Relaxed structures from a DFT study of Mo on Si's site in HfSiO4 (I41/amd)

They can include metastable forms and reference structures, such as a clean host or a free molecule. Learned potentials proposed many of the starting structures, and made any amorphous part.

A periodic cell (Hf42MoO168Si41, charge -4, atomic moments summing to 1.8 μB), relaxed in r2SCAN:
252
Lattice="-13.1625 0 5.9708 -6.5812 -13.1625 0 3.2906 3.2906 14.927" pbc="T T T"
O -4.485 -8.202 0.32
Si -3.292 -4.954 0.745
O -6.833 -12.808 0.911
O -6.527 -10.228 0.94
O -9.851 -12.802 1.728
O -3.286 -6.169 1.822
O -3.328 -3.747 1.826
Si -6.578 -4.945 2.236
Hf -3.263 -1.664 2.236
Mo -6.957 -11.489 2.433
O -7.775 -8.21 2.641
O -1.236 -1.843 2.573
O -5.385 -1.69 2.633
O -5.341 -8.242 2.66
O -7.796 -4.939 3.316
O -5.366 -4.941 3.32
O -11.95 -11.52 3.365
O -5.307 -11.354 3.541
Hf -9.325 -11.594 3.622
Si -6.564 -8.26 3.736
Hf -9.863 -4.964 3.739
Hf -3.293 -4.936 3.724
Si -6.575 -1.662 3.737
O -0.999 0.196 3.823
O -9.792 -9.465 4.122
O -3.408 -0.491 4.097
O -9.866 -7.026 4.16
O -3.287 -6.995 4.163
O -9.877 -2.884 4.155
O -3.308 -2.908 4.181
O -13.172 -9.438 4.825
O -13.147 -7.012 4.811
O -6.574 -6.994 4.785
O -6.582 -2.88 4.813
O -6.591 -0.456 4.826
O -6.537 -9.383 4.907
Hf -6.536 -11.622 5.194
Hf -13.097 -11.528 5.202
Si -9.847 -8.272 5.215
Hf -6.576 -4.954 5.225
Hf -13.151 -4.941 5.24
Si -9.884 -1.662 5.235
Si -3.305 -1.647 5.216
O -17.646 -11.556 5.63
O -15.231 -11.531 5.645
O -11.075 -4.956 5.635
O -4.508 -4.951 5.649
O -8.651 -4.938 5.648
O -2.067 -4.942 5.638
O -8.66 -11.505 5.676
O -11.207 -11.518 5.847
O -11.074 -8.266 6.297
O -15.219 -8.223 6.3
O -8.655 -8.216 6.326
O -4.47 -8.211 6.338
O -11.099 -1.655 6.312
O -4.508 -1.656 6.324
O -8.671 -1.65 6.314
O -2.074 -1.585 6.292
Si -16.45 -11.521 6.733
Si -9.885 -11.51 6.726
Hf -6.567 -8.261 6.707
Hf -13.154 -8.248 6.723
Si -9.871 -4.93 6.725
Si -3.283 -4.935 6.713
Hf -13.203 -1.618 6.715
Hf -6.601 -1.636 6.727
O -13.148 -6.175 7.146
O -6.584 -6.158 7.127
O -13.125 -3.763 7.089
O -6.588 -3.721 7.133
O -13.218 -10.282 7.167
O -6.578 -10.289 7.193
O -6.641 0.409 7.17
O -0.063 0.376 7.249
O -16.445 -10.288 7.792
O -9.832 -10.295 7.83
O -9.879 -6.144 7.807
O -3.273 -6.145 7.801
O -9.891 -3.712 7.803
O -3.28 -3.716 7.788
O -9.888 0.438 7.83
O -3.257 0.444 7.837
Si -13.188 -11.515 8.218
Hf -16.453 -8.246 8.219
Hf -9.861 -8.234 8.207
Hf -3.276 -8.228 8.228
Si -13.162 -4.932 8.201
Si -6.585 -4.942 8.202
Hf -9.952 -1.61 8.241
Hf -3.278 -1.621 8.193
Si -0.006 1.643 8.231
O -14.371 -8.201 8.633
O -11.934 -8.217 8.63
O -7.798 -8.214 8.643
O -5.345 -8.221 8.642
O -7.823 -1.654 8.638
O -5.372 -1.642 8.624
O -12.024 -1.471 8.615
O -1.231 -1.693 8.652
O -14.373 -11.505 9.33
O -11.943 -11.507 9.279
O -14.384 -4.937 9.272
O -11.954 -4.9 9.297
O -7.8 -4.933 9.287
O -5.364 -4.941 9.274
O 1.229 1.64 9.3
O -1.205 1.67 9.341
Hf -9.866 -11.509 9.701
Si -13.155 -8.191 9.71
Si -6.571 -8.224 9.704
Hf -9.879 -4.924 9.703
Hf -3.28 -4.923 9.681
Si -0.003 -1.661 9.703
Si -6.593 -1.638 9.697
Si -13.275 -1.332 9.743
Hf -16.521 -11.503 9.781
O -16.396 -9.418 10.136
O -9.874 -9.433 10.125
O -9.876 -6.995 10.126
O -3.273 -7.003 10.115
O -9.903 -2.858 10.116
O -3.3 -2.854 10.104
O -3.29 -0.421 10.125
O -9.853 -0.436 10.173
O -13.295 -2.756 10.75
O -13.146 -9.411 10.79
O -6.569 -9.439 10.783
O -13.151 -6.969 10.781
O -6.578 -6.999 10.775
O -6.575 -2.86 10.775
O -6.56 -0.427 10.784
O 0 -0.441 10.777
O -12.511 -0.553 11.064
Hf -13.158 -11.504 11.178
Si -16.433 -8.21 11.211
Si -9.869 -8.216 11.199
Si -3.27 -8.22 11.204
Hf -6.579 -4.928 11.188
Hf -13.176 -4.824 11.163
Si -9.862 -1.666 11.23
Si -3.286 -1.645 11.188
Hf 0.005 1.641 11.188
O -11.09 -4.911 11.616
O -8.66 -4.926 11.603
O -4.504 -4.892 11.566
O -2.063 -4.891 11.564
O -4.503 1.65 11.604
O -2.074 1.646 11.62
O -17.598 -11.48 11.725
O -15.169 -11.517 11.675
O -4.511 -8.217 12.244
O -15.216 -8.211 12.292
O -11.082 -8.222 12.279
O -8.649 -8.226 12.269
O -8.6 -1.651 12.267
O -4.498 -1.648 12.27
O -2.065 -1.65 12.261
O -10.964 -1.844 12.415
Si -3.282 -4.903 12.64
Hf -13.149 -8.205 12.687
Hf -6.569 -8.224 12.684
Si -9.869 -4.945 12.693
Hf 0.006 -1.655 12.678
Hf -13.086 -1.642 12.684
Hf -6.563 -1.638 12.686
Si -9.802 1.641 12.748
Si -3.294 1.64 12.69
O -13.13 -10.289 13.111
O -6.584 -10.315 13.087
O -13.148 -6.155 13.105
O -6.596 -6.134 13.075
O -13.144 -3.729 13.084
O -6.573 -3.714 13.095
O -6.544 0.426 13.111
O -0.026 0.413 13.07
O -3.284 -6.136 13.655
O -3.278 -3.696 13.728
O -16.382 -10.304 13.826
O -9.881 -10.305 13.767
O -9.875 -6.177 13.755
O -9.81 -3.768 13.812
O -9.816 0.408 13.811
O -3.299 0.418 13.76
Hf -9.864 -8.241 14.195
Hf -3.293 -8.236 14.201
Si -13.142 -4.939 14.171
Si -6.577 -4.934 14.175
Hf -9.841 -1.684 14.212
Hf -3.281 -1.653 14.187
Si -6.556 1.65 14.18
Si -0.02 1.622 14.159
O -5.413 -8.173 14.514
O -14.366 -8.222 14.604
O -11.937 -8.228 14.603
O -7.813 -8.245 14.582
O -11.925 -1.676 14.632
O -7.771 -1.665 14.603
O -5.349 -1.657 14.599
O -1.208 -1.655 14.58
O -14.362 -4.928 15.245
O -5.358 -4.922 15.238
O -1.241 1.618 15.228
O 1.197 1.556 15.205
O -11.929 -4.934 15.258
O -7.79 -4.947 15.255
O -7.77 1.635 15.259
O -5.348 1.641 15.268
Hf -3.274 -4.983 15.622
Si -13.151 -8.232 15.683
Si -6.578 -8.239 15.652
Hf -9.845 -4.966 15.684
Si -6.559 -1.668 15.685
Hf -9.858 1.629 15.685
Hf -3.278 1.643 15.689
O -16.434 -9.446 16.105
O -9.861 -9.449 16.094
O -9.86 -7.027 16.088
O -9.85 -2.888 16.107
O -3.274 -2.851 16.073
O -9.859 -0.456 16.102
O -3.295 -0.431 16.087
O -13.159 -9.457 16.75
O -13.153 -7.006 16.747
O -6.605 -7.001 16.692
O -13.151 -2.872 16.763
O -6.569 -2.882 16.763
O -6.562 -0.446 16.757
Si -9.834 -8.237 17.199
Hf -6.548 -4.989 17.18
Hf -13.148 -4.946 17.162
Si -9.862 -1.668 17.18
Hf -6.571 1.633 17.167
O -8.643 1.577 17.54
O -11.073 -4.945 17.583
O -8.641 -4.948 17.585
O -11.081 1.597 17.557
O -4.512 1.636 17.593
O -15.204 -8.214 18.227
O -11.109 -8.237 18.22
O -11.085 -1.667 18.246
O -8.642 -1.668 18.25
Si -9.855 1.603 18.629
Hf -13.148 -8.243 18.686
Si -9.855 -4.944 18.666
O -13.156 -6.151 19.067
O -13.144 -3.726 19.064
O -6.589 2.832 19.064
O -9.823 2.851 19.616
O -9.861 0.389 19.703
Si -13.143 -4.938 20.15
O -11.945 -1.659 20.565

A periodic cell (Hf16MoO64Si15, charge -4, atomic moments summing to 1.7 μB), relaxed in r2SCAN:
96
Lattice="6.5812 -6.5812 5.9708 6.5812 6.5812 5.9708 -6.5812 -6.5812 5.9708" pbc="T T T"
O -1.231 -1.606 2.627
O 1.203 -1.581 2.656
Hf 3.362 1.627 3.53
Si -0.031 -1.626 3.717
O 3.254 -2.875 4.147
O 3.373 -0.464 4.082
O 1.477 1.361 4.081
O -0.031 -2.879 4.762
O -0.111 -0.489 4.867
Hf -0.168 -4.95 5.218
Si 3.27 -1.632 5.189
O -4.524 -4.927 5.415
O -2.139 -4.955 5.559
O 2.02 -4.952 5.639
O 4.431 -4.955 5.586
O 4.348 1.651 5.614
O 2.042 -1.59 6.254
O 4.469 -1.625 6.278
Hf 6.536 -1.7 6.645
Si 3.255 -4.941 6.698
Hf -0.046 -1.649 6.686
Hf 6.547 5.012 6.658
Si 3.23 1.68 6.8
O 6.53 -6.199 6.913
Si -3.821 -4.915 6.918
O 6.441 -3.639 6.906
O -0.013 -6.165 7.11
O -0.01 -3.723 7.104
O 6.525 0.43 7.104
O 6.534 2.873 7.12
O -3.065 -6.233 7.688
O 3.287 -3.703 7.747
O -2.986 -3.639 7.66
O 3.3 -6.167 7.759
O 3.376 0.413 7.827
O 3.475 2.894 7.868
Hf -3.287 -8.208 8.188
Hf 3.292 -8.231 8.198
Si 0.051 -4.941 8.185
Hf 3.281 -1.636 8.189
Si 6.568 1.645 8.178
Mo 7.293 -4.877 8.289
O -1.228 -8.181 8.576
O 1.208 -8.214 8.572
O -1.241 -1.688 8.597
O 1.2 -1.681 8.568
O 5.335 -1.666 8.617
O 7.77 -1.696 8.595
O 1.271 -4.938 9.239
O 7.784 1.636 9.248
O -1.122 -4.941 9.305
O 5.378 1.616 9.272
O 5.345 -4.939 9.445
Si -0.012 -8.192 9.64
Si -0.012 -1.678 9.647
Hf 3.422 -4.937 9.694
Si 6.557 -1.679 9.679
Hf 3.317 1.647 9.738
Hf 9.823 1.629 9.719
O 3.284 -9.406 10.099
O 3.236 -7.005 10.098
O 3.248 -2.872 10.099
O 9.837 -2.885 10.067
O 3.255 -0.466 10.084
O 9.83 -0.459 10.106
O -0.035 -9.422 10.662
O -0.01 -6.995 10.737
O -0.014 -2.875 10.742
O -0.014 -0.445 10.666
O 6.563 -0.45 10.748
O 6.579 -2.858 10.794
Hf -0.054 -11.512 11.188
Si 3.265 -8.209 11.18
Hf -0.055 -4.932 11.187
Si 3.264 -1.66 11.173
Si 9.839 -1.688 11.163
Hf 6.504 -4.954 11.273
O 1.965 -4.934 11.648
O 4.386 -4.971 11.666
O 4.477 -8.156 12.247
O 4.493 -1.7 12.222
O 11.063 -1.672 12.224
O 2.048 -8.246 12.251
O 8.325 -4.768 12.298
O 8.638 -1.689 12.257
O 2.057 -1.643 12.257
Si 3.176 -4.945 12.716
Hf 6.549 -1.664 12.656
O 6.39 -6.2 13.158
O 6.288 -3.671 13.159
O 3.205 -6.169 13.783
O 3.22 -3.72 13.78
Hf 3.283 -8.266 14.153
Si 6.522 -4.927 14.164
O 7.78 -4.905 15.165
O 5.311 -4.957 15.271

A periodic cell (Hf16MoO64Si15, charge -3, atomic moments summing to 2.6 μB), relaxed in r2SCAN:
96
Lattice="6.5812 -6.5812 5.9708 6.5812 6.5812 5.9708 -6.5812 -6.5812 5.9708" pbc="T T T"
O 1.243 -1.753 2.631
O -1.238 -1.717 2.63
Si 0.017 -0.886 3.363
Hf 3.256 1.663 3.82
O 3.313 -2.855 4.148
O 3.256 -0.427 4.158
O -0.006 -2.903 4.947
O 0.006 -0.441 4.95
Si 3.294 -1.646 5.225
Hf -0.01 -4.821 5.259
O -4.51 -4.962 5.621
O 4.459 -4.883 5.583
O -2.101 -4.957 5.678
O 2.069 -4.953 5.683
O 4.522 1.634 5.681
O 2.095 1.615 5.797
O 2.112 -1.652 6.321
O 4.517 -1.63 6.291
Hf 0.003 -1.732 6.618
Hf 6.575 4.867 6.596
O 6.346 -6.309 6.667
Si -3.333 -4.94 6.74
Si 3.313 -4.935 6.731
Hf 6.583 -1.737 6.688
Si 3.337 1.627 6.792
O 6.599 -3.679 6.883
O 6.567 2.817 7.112
O -0.007 -6.17 7.152
O -0.014 -3.761 7.217
O 6.582 0.409 7.172
O 3.376 -6.155 7.804
O -3.391 -6.149 7.824
O -3.309 -3.721 7.804
O 3.313 -3.728 7.812
O 3.333 2.856 7.844
O 3.358 0.409 7.853
Hf -3.332 -8.233 8.217
Hf 3.337 -8.235 8.212
Hf 3.3 -1.667 8.206
Si 6.574 1.641 8.236
Mo 6.602 -5.282 8.259
Si -0.001 -4.987 8.255
O -1.232 -8.16 8.603
O 1.232 -8.167 8.603
O 1.252 -1.776 8.563
O -1.237 -1.738 8.587
O 5.364 -1.694 8.639
O 7.804 -1.686 8.646
O -1.222 -4.993 9.321
O 1.226 -4.993 9.314
O 5.354 1.657 9.308
O 7.796 1.664 9.305
O 5.292 -4.694 9.592
O 7.893 -4.641 9.614
Si 0.018 -1.729 9.601
Si 0.001 -8.186 9.655
Si 6.581 -1.645 9.718
Hf 3.299 1.643 9.738
Hf 9.844 1.652 9.733
Hf 3.328 -4.924 9.776
O 3.265 -9.447 10.137
O 3.323 -7.012 10.126
O 3.251 -2.858 10.14
O 9.914 -2.851 10.125
O 3.293 -0.433 10.122
O 9.875 -0.424 10.134
O 0.077 -0.463 10.55
O -0.01 -9.432 10.651
O 0.003 -2.917 10.734
O 0.005 -7.011 10.78
O 6.577 -0.402 10.763
O 6.568 -2.785 10.879
Hf -0.024 -11.509 11.129
Si 3.292 -8.226 11.201
Hf -0.001 -4.985 11.222
Si 3.286 -1.64 11.197
Si 9.867 -1.646 11.195
Hf 6.59 -4.886 11.275
O 2.06 -4.944 11.647
O 4.488 -4.968 11.75
O 11.083 -1.716 12.248
O 2.068 -8.209 12.266
O 4.474 -8.222 12.298
O 2.063 -1.656 12.253
O 4.484 -1.632 12.287
O 8.665 -1.637 12.279
Hf 6.579 -1.609 12.674
Si 3.249 -4.954 12.753
O 6.575 -3.697 13.148
O 6.587 -6.179 13.154
O 3.222 -6.167 13.822
O 3.252 -3.722 13.802
Hf 3.29 -8.244 14.184
Si 6.582 -4.95 14.186
O 5.34 -4.932 15.234
O 7.821 -4.912 15.235

A periodic cell (Hf16MoO64Si15, charge -3, atomic moments summing to 2.6 μB), relaxed in r2SCAN:
96
Lattice="6.5812 -6.5812 5.9708 6.5812 6.5812 5.9708 -6.5812 -6.5812 5.9708" pbc="T T T"
O 1.191 -1.602 2.638
O -1.243 -1.622 2.689
Si -0.007 -1.612 3.733
Hf 3.233 1.695 3.756
O 3.269 -2.823 4.148
O 3.297 -0.402 4.156
O 0.011 -2.838 4.811
O 0.036 -0.426 4.834
Si 3.319 -1.62 5.234
Hf -0.099 -4.894 5.267
O -4.432 -5.516 5.376
O 4.437 -4.957 5.581
O 2.018 -4.915 5.677
O -2.217 -4.787 5.692
O 4.503 1.655 5.67
O 2.058 1.65 5.772
O 4.53 -1.653 6.311
O 2.096 -1.622 6.309
Si 3.28 -4.94 6.723
Si -3.644 -4.79 6.695
Hf 6.685 -1.923 6.729
Hf 0.025 -1.623 6.718
Hf 6.562 5.006 6.686
Si 3.31 1.658 6.766
O 6.522 -6.155 6.955
O -0.063 -6.128 7.133
O -0.015 -3.701 7.151
O 6.554 0.402 7.172
O 6.559 2.87 7.163
O 3.273 -6.162 7.798
O -3.504 -6.044 7.817
O 3.269 -3.724 7.808
O 3.341 0.423 7.818
O 3.334 2.887 7.827
O -3.157 -3.666 7.877
Mo 6.472 -4.456 8.014
Hf 3.274 -8.22 8.238
Hf -3.334 -8.13 8.204
Si -0.034 -4.923 8.234
Hf 3.344 -1.671 8.196
Si 6.571 1.633 8.222
O -1.251 -8.186 8.623
O 1.183 -8.221 8.613
O 5.412 -1.771 8.628
O -1.19 -1.664 8.597
O 1.251 -1.671 8.624
O 7.835 -1.705 8.691
O -1.228 -4.955 9.318
O 1.203 -4.94 9.281
O 5.366 1.665 9.337
O 7.774 1.662 9.322
O 5.256 -4.957 9.514
O 7.827 -4.759 9.54
Si -0.031 -8.207 9.704
Si 0.016 -1.707 9.68
Si 6.591 -1.625 9.732
Hf 3.294 1.588 9.725
Hf 9.848 1.676 9.737
Hf 3.285 -4.942 9.77
O 3.484 -0.524 10.02
O 3.279 -7.02 10.113
O 9.857 -0.415 10.14
O 3.205 -9.441 10.167
O 3.266 -2.89 10.16
O 9.917 -2.831 10.172
O -0.045 -9.451 10.74
O 0.008 -6.988 10.743
O -0.05 -0.481 10.707
O -0.003 -2.902 10.774
O 6.552 -0.384 10.776
O 6.53 -2.795 10.855
Hf 0.074 -11.572 11.17
Si 3.306 -8.204 11.22
Hf -0.028 -4.985 11.236
Hf 6.566 -4.918 11.187
Si 3.296 -1.637 11.188
Si 9.863 -1.616 11.227
O 2.043 -4.945 11.653
O 4.474 -4.93 11.729
O 2.061 -1.626 12.241
O 4.556 -8.194 12.252
O 2.152 -8.054 12.334
O 4.475 -1.584 12.309
O 8.63 -1.62 12.285
O 11.064 -1.63 12.312
O 1.353 -10.445 12.627
Hf 6.554 -1.628 12.706
Si 3.241 -4.904 12.753
O 6.57 -6.155 13.121
O 6.527 -3.686 13.114
O 3.266 -6.108 13.842
O 3.218 -3.657 13.792
Hf 3.324 -8.218 14.212
Si 6.555 -4.916 14.17
O 5.341 -4.924 15.238
O 7.816 -4.883 15.177

A periodic cell (Hf16MoO64Si15, charge +1, atomic moments summing to 0.9 μB), relaxed in r2SCAN:
96
Lattice="6.5812 -6.5812 5.9708 6.5812 6.5812 5.9708 -6.5812 -6.5812 5.9708" pbc="T T T"
O -1.203 -1.609 2.633
O 1.22 -1.633 2.657
Si -0.001 -1.638 3.73
Hf 3.374 1.639 3.775
O 3.314 -0.43 4.147
O 3.302 -2.869 4.155
O -0.006 -2.856 4.806
O -0.038 -0.412 4.807
Hf 0 -4.937 5.224
Si 3.292 -1.645 5.225
O 4.525 -4.975 5.643
O -4.525 -4.899 5.642
O -2.081 -4.931 5.643
O 2.08 -4.943 5.644
O 4.525 1.644 5.654
O 2.085 1.652 5.694
O 2.068 -1.635 6.294
O 4.507 -1.623 6.303
Si -3.299 -4.936 6.719
Si 3.299 -4.938 6.72
Hf -0.006 -1.66 6.708
Hf 6.576 -1.563 6.676
Si 3.31 1.648 6.747
Hf 6.586 4.852 6.677
O 6.716 -6.238 6.984
O 6.447 -3.635 6.984
O 0 -6.15 7.117
O -0.001 -3.723 7.118
O 6.581 0.443 7.138
O 6.583 2.846 7.138
O -3.304 -6.157 7.792
O 3.328 -6.14 7.817
O -3.328 -3.734 7.817
O 3.303 -3.717 7.793
O 3.314 0.43 7.819
O 3.324 2.868 7.815
Hf -3.288 -8.23 8.212
Hf 3.297 -8.222 8.21
Si 0 -4.937 8.191
Mo 6.581 -4.936 8.21
Hf 3.288 -1.644 8.209
Si 6.581 1.645 8.23
O -1.214 -8.203 8.601
O 1.224 -8.192 8.606
O -1.224 -1.68 8.605
O 1.214 -1.67 8.602
O 5.361 -1.659 8.628
O 7.784 -1.683 8.604
O -1.202 -4.938 9.283
O 1.201 -4.936 9.283
O 5.368 1.645 9.303
O 7.795 1.644 9.303
O 7.882 -5.073 9.436
O 5.28 -4.802 9.437
Si 0.003 -8.208 9.674
Hf 3.208 -4.932 9.744
Si -0.004 -1.666 9.674
Si 6.582 -1.655 9.701
Hf 9.857 1.638 9.713
Hf 3.305 1.651 9.711
O 3.296 -9.433 10.11
O 3.288 -6.999 10.127
O 3.267 -2.862 10.117
O 9.874 -2.874 10.126
O 3.279 -0.424 10.127
O 9.866 -0.44 10.11
O 0.007 -9.433 10.725
O -0.007 -0.441 10.727
O -0.001 -6.993 10.766
O 0.001 -2.88 10.766
O 6.619 -2.881 10.778
O 6.587 -0.436 10.778
Hf -0.001 -11.518 11.082
Si 3.287 -8.224 11.196
Hf -0.001 -4.937 11.196
Si 3.29 -1.647 11.196
Si 9.875 -1.649 11.195
Hf 6.581 -4.937 11.31
O 2.056 -4.935 11.625
O 4.496 -4.944 11.665
O 2.062 -8.225 12.265
O 4.497 -8.233 12.281
O 2.075 -1.669 12.275
O 4.513 -1.658 12.265
O 8.666 -1.64 12.281
O 11.1 -1.649 12.265
Si 3.271 -4.94 12.717
Hf 6.588 -1.632 12.679
O 6.58 -6.158 13.116
O 6.583 -3.714 13.116
O 3.256 -6.161 13.785
O 3.266 -3.724 13.79
Hf 3.284 -8.234 14.182
Si 6.581 -4.937 14.181
O 5.359 -4.939 15.246
O 7.803 -4.936 15.247

A periodic cell (Hf16MoO64Si15, charge +2), relaxed in HSE06:
96
Lattice="6.5812 -6.5812 5.9708 6.5812 6.5812 5.9708 -6.5812 -6.5812 5.9708" pbc="T T T"
O -1.207 -1.633 2.644
O 1.207 -1.631 2.645
Si 0 -1.639 3.729
Hf 3.416 1.644 3.765
O 3.3 -2.859 4.152
O 3.3 -0.426 4.152
O 0.001 -2.841 4.814
O 0 -0.381 4.765
Hf -0.001 -4.937 5.224
Si 3.293 -1.644 5.225
O -2.097 -4.936 5.636
O 2.097 -4.937 5.635
O -4.557 -4.937 5.686
O 4.556 -4.936 5.684
O 2.088 1.645 5.661
O 4.522 1.645 5.655
O 2.077 -1.637 6.299
O 4.511 -1.638 6.299
Si -3.298 -4.937 6.721
Si 3.298 -4.937 6.721
Hf 0 -1.666 6.715
Hf 6.582 -1.52 6.684
Si 3.299 1.645 6.734
Hf 6.582 4.81 6.684
O 6.577 -6.244 7.082
O 0 -6.146 7.118
O 0 -3.728 7.118
O 6.582 -3.627 7.088
O 6.581 0.457 7.137
O 6.582 2.833 7.138
O -3.301 -6.144 7.805
O 3.304 -6.144 7.805
O -3.304 -3.73 7.806
O 3.304 -3.73 7.806
O 3.308 0.434 7.807
O 3.308 2.855 7.807
Hf -3.287 -8.231 8.21
Hf 3.288 -8.231 8.212
Si 0 -4.937 8.184
Mo 6.581 -4.938 8.21
Hf 3.288 -1.642 8.211
Si 6.582 1.645 8.236
O -1.211 -8.21 8.614
O 1.211 -8.21 8.613
O -1.211 -1.665 8.613
O 1.211 -1.666 8.613
O 5.374 -1.658 8.615
O 7.789 -1.657 8.615
O -1.187 -4.936 9.283
O 1.188 -4.937 9.283
O 5.274 -4.938 9.337
O 7.891 -4.942 9.334
O 5.372 1.644 9.302
O 7.79 1.644 9.303
Si 0 -8.219 9.686
Hf 3.165 -4.937 9.738
Si 0 -1.656 9.685
Si 6.581 -1.654 9.7
Hf 3.311 1.645 9.706
Hf 9.852 1.645 9.703
O 3.281 -9.441 10.122
O 3.282 -7.007 10.122
O 3.282 -2.867 10.122
O 9.88 -2.866 10.122
O 3.281 -0.432 10.122
O 9.882 -0.433 10.122
O 6.583 -2.914 10.734
O 0 -9.43 10.759
O 0 -6.996 10.764
O 0 -2.877 10.765
O 6.581 -0.453 10.786
O 0 -0.444 10.757
Hf 0.001 -11.518 11.047
Si 3.289 -8.225 11.195
Hf 0.001 -4.937 11.196
Si 3.289 -1.648 11.195
Si 9.874 -1.648 11.196
Hf 6.581 -4.938 11.344
O 2.059 -4.937 11.626
O 4.494 -4.937 11.634
O 2.07 -8.219 12.268
O 4.505 -8.218 12.269
O 2.071 -1.654 12.269
O 4.505 -1.656 12.269
O 8.659 -1.655 12.27
O 11.092 -1.655 12.269
Si 3.281 -4.937 12.706
Hf 6.581 -1.627 12.687
O 6.582 -6.152 13.118
O 6.582 -3.722 13.117
O 3.272 -6.148 13.778
O 3.272 -3.725 13.778
Hf 3.294 -8.224 14.179
Si 6.581 -4.937 14.181
O 5.366 -4.937 15.245
O 7.796 -4.936 15.245

A periodic cell (Hf16MoO64Si15, charge +1, net moment 1 μB), relaxed in HSE06:
96
Lattice="6.5812 -6.5812 5.9708 6.5812 6.5812 5.9708 -6.5812 -6.5812 5.9708" pbc="T T T"
O 1.199 -1.607 2.636
O -1.215 -1.632 2.658
Si 0.001 -1.638 3.73
Hf 3.372 1.649 3.773
O 3.285 -2.848 4.142
O 3.294 -0.423 4.158
O 0.006 -2.852 4.804
O 0.037 -0.416 4.804
Hf -0.001 -4.937 5.224
Si 3.294 -1.643 5.225
O -4.521 -4.974 5.646
O -2.085 -4.943 5.647
O 2.085 -4.931 5.646
O 4.52 -4.901 5.645
O 2.091 1.637 5.694
O 4.521 1.646 5.657
O 2.089 -1.652 6.308
O 4.514 -1.643 6.293
Si -3.299 -4.938 6.72
Si 3.299 -4.936 6.719
Hf 0.006 -1.661 6.707
Hf 6.587 -1.564 6.676
Si 3.31 1.641 6.746
Hf 6.578 4.853 6.677
O 6.453 -6.231 6.991
O 6.71 -3.643 6.991
O 0 -6.146 7.119
O 0.001 -3.728 7.12
O 6.582 0.446 7.141
O 6.58 2.842 7.14
O 3.304 -6.152 7.791
O -3.331 -6.136 7.815
O -3.305 -3.722 7.792
O 3.33 -3.739 7.815
O 3.325 0.426 7.813
O 3.314 2.853 7.817
Hf -3.297 -8.222 8.209
Hf 3.289 -8.23 8.212
Si 0 -4.937 8.191
Mo 6.582 -4.937 8.21
Hf 3.297 -1.652 8.211
Si 6.582 1.645 8.229
O -1.219 -8.193 8.608
O 1.209 -8.204 8.603
O -1.209 -1.67 8.604
O 1.219 -1.68 8.607
O 5.383 -1.686 8.606
O 7.796 -1.661 8.63
O -1.198 -4.936 9.281
O 1.198 -4.937 9.28
O 5.372 1.644 9.301
O 7.79 1.645 9.301
O 5.288 -5.066 9.429
O 7.875 -4.808 9.43
Si -0.003 -8.208 9.674
Hf 3.209 -4.942 9.746
Si 0.004 -1.665 9.674
Si 6.58 -1.655 9.701
Hf 3.306 1.639 9.713
Hf 9.857 1.651 9.71
O 3.279 -9.445 10.128
O 3.268 -7.015 10.119
O 3.288 -2.87 10.128
O 9.895 -2.858 10.119
O 3.297 -0.444 10.113
O 9.884 -0.429 10.128
O -0.007 -9.427 10.726
O 0.006 -0.447 10.727
O 0.001 -6.997 10.763
O -0.002 -2.876 10.763
O 6.545 -2.876 10.775
O 6.576 -0.44 10.774
Hf 0.001 -11.518 11.083
Si 3.29 -8.226 11.195
Hf 0.001 -4.937 11.197
Si 3.288 -1.649 11.195
Si 9.874 -1.648 11.196
Hf 6.581 -4.937 11.309
O 2.06 -4.938 11.629
O 4.491 -4.93 11.665
O 2.078 -8.205 12.271
O 4.509 -8.216 12.263
O 8.655 -1.658 12.263
O 11.084 -1.668 12.272
O 2.068 -1.649 12.262
O 4.493 -1.64 12.278
Si 3.272 -4.934 12.717
Hf 6.574 -1.631 12.679
O 6.583 -6.155 13.119
O 6.58 -3.719 13.119
O 3.267 -6.146 13.787
O 3.257 -3.717 13.783
Hf 3.293 -8.225 14.179
Si 6.581 -4.937 14.181
O 5.364 -4.935 15.244
O 7.799 -4.938 15.243
